Relaxed structures: AgO

Films of AgO with (101) faces were cut to different thicknesses. Each has the bulk's composition, and bare surfaces. The in-plane lattice was held at the bulk's, and all atoms relaxed.

The (101) surface of AgO (P42/mmc), 5.6 Å film, relaxed in PBEsol (VASP):
8
Lattice="6.3571 0 0 0 3.2266 0 0 0 17.1701" pbc="T T F"
O 1.26 0 6.647
Ag 2.435 1.613 7.082
Ag 5.671 0 7.201
O 3.648 0 7.488
O 5.791 0 9.682
Ag 3.768 0 9.969
Ag 0.647 1.613 10.088
O 1.821 0 10.523

The (101) surface of AgO (P42/mmc), 8.3 Å film, relaxed in PBEsol (VASP):
12
Lattice="6.3571 0 0 0 3.2266 0 0 0 19.9501" pbc="T T F"
O 1.297 0 6.691
Ag 5.685 0 7.201
Ag 2.428 1.613 7.278
O 3.677 0 7.867
O 5.867 0 9.586
Ag 3.901 0 9.975
Ag 0.722 1.613 9.975
O 1.935 0 10.364
O 4.124 0 12.083
Ag 2.116 0 12.749
Ag 5.373 1.613 12.672
O 0.147 0 13.259

The (101) surface of AgO (P42/mmc), 11.1 Å film, relaxed in PBEsol (VASP):
16
Lattice="6.3571 0 0 0 3.2266 0 0 0 22.7301" pbc="T T F"
O 1.242 0 6.68
Ag 5.627 0 7.177
Ag 2.375 1.613 7.252
O 3.618 0 7.81
O 5.949 0 9.496
Ag 3.934 0 9.936
Ag 0.753 1.613 10.086
O 1.974 0 10.679
O 4.19 0 12.051
Ag 5.41 1.613 12.645
Ag 2.23 0 12.794
O 0.214 0 13.234
O 2.546 0 14.92
Ag 3.788 1.613 15.478
Ag 0.537 0 15.553
O 4.921 0 16.05
